Relaxed structures: ZrPd6Bi

In ZrPd6Bi, every Zr atom was replaced by Ta or Pb. Each began in the structure of ZrPd6Bi, and the atoms and the lattice relaxed within its symmetry.

ZrPd6Bi (P4/mmm), relaxed in rMS-RPBEl (VASP):
{"group": "P4/mmm", "cell": {"a": 4.035, "c": 8.125}, "sites": [["Bi", "1b", 0, 0, 0.5], ["Pd", "1c", 0.5, 0.5, 0], ["Pd", "1d", 0.5, 0.5, 0.5], ["Pd", "4i", 0, 0.5, 0.239], ["Zr", "1a", 0, 0, 0]]}

ZrPd6Bi (P4/mmm), relaxed in HSE06 (our DFT code):
{"group": "P4/mmm", "cell": {"a": 4.036, "c": 8.107}, "sites": [["Bi", "1b", 0, 0, 0.5], ["Pd", "1c", 0.5, 0.5, 0], ["Pd", "1d", 0.5, 0.5, 0.5], ["Pd", "4i", 0, 0.5, 0.2385], ["Zr", "1a", 0, 0, 0]]}

ZrPd6Bi (P4/mmm), relaxed in rev-vdW-DF2 (CP2K):
{"group": "P4/mmm", "cell": {"a": 4.075, "c": 8.212}, "sites": [["Bi", "1b", 0, 0, 0.5], ["Pd", "1c", 0.5, 0.5, 0], ["Pd", "1d", 0.5, 0.5, 0.5], ["Pd", "4i", 0, 0.5, 0.2356], ["Zr", "1a", 0, 0, 0]]}

TaPd6Bi (P4/mmm), relaxed in PBEsol (our DFT code):
{"group": "P4/mmm", "cell": {"a": 3.974, "c": 8.083}, "sites": [["Bi", "1b", 0, 0, 0.5], ["Pd", "1c", 0.5, 0.5, 0], ["Pd", "1d", 0.5, 0.5, 0.5], ["Pd", "4i", 0, 0.5, 0.2294], ["Ta", "1a", 0, 0, 0]]}

TaPd6Bi (P4/mmm), relaxed in rMS-RPBEl (VASP):
{"group": "P4/mmm", "cell": {"a": 3.992, "c": 8.138}, "sites": [["Bi", "1b", 0, 0, 0.5], ["Pd", "1c", 0.5, 0.5, 0], ["Pd", "1d", 0.5, 0.5, 0.5], ["Pd", "4i", 0, 0.5, 0.2284], ["Ta", "1a", 0, 0, 0]]}

TaPd6Bi (P4/mmm), relaxed in HSE06 (our DFT code):
{"group": "P4/mmm", "cell": {"a": 3.991, "c": 8.132}, "sites": [["Bi", "1b", 0, 0, 0.5], ["Pd", "1c", 0.5, 0.5, 0], ["Pd", "1d", 0.5, 0.5, 0.5], ["Pd", "4i", 0, 0.5, 0.2285], ["Ta", "1a", 0, 0, 0]]}

TaPd6Bi (P4/mmm), relaxed in rev-vdW-DF2 (CP2K):
{"group": "P4/mmm", "cell": {"a": 4.032, "c": 8.222}, "sites": [["Bi", "1b", 0, 0, 0.5], ["Pd", "1c", 0.5, 0.5, 0], ["Pd", "1d", 0.5, 0.5, 0.5], ["Pd", "4i", 0, 0.5, 0.2257], ["Ta", "1a", 0, 0, 0]]}

PbPd6Bi (P4/mmm), relaxed in rMS-RPBEl (VASP):
{"group": "P4/mmm", "cell": {"a": 4.079, "c": 8.136}, "sites": [["Bi", "1b", 0, 0, 0.5], ["Pb", "1a", 0, 0, 0], ["Pd", "1c", 0.5, 0.5, 0], ["Pd", "1d", 0.5, 0.5, 0.5], ["Pd", "4i", 0, 0.5, 0.2487]]}

PbPd6Bi (P4/mmm), relaxed in HSE06 (our DFT code):
{"group": "P4/mmm", "cell": {"a": 4.082, "c": 8.135}, "sites": [["Bi", "1b", 0, 0, 0.5], ["Pb", "1a", 0, 0, 0], ["Pd", "1c", 0.5, 0.5, 0], ["Pd", "1d", 0.5, 0.5, 0.5], ["Pd", "4i", 0, 0.5, 0.2487]]}

PbPd6Bi (P4/mmm), relaxed in rev-vdW-DF2 (CP2K):
{"group": "P4/mmm", "cell": {"a": 4.142, "c": 8.257}, "sites": [["Bi", "1b", 0, 0, 0.5], ["Pb", "1a", 0, 0, 0], ["Pd", "1c", 0.5, 0.5, 0], ["Pd", "1d", 0.5, 0.5, 0.5], ["Pd", "4i", 0, 0.5, 0.2488]]}
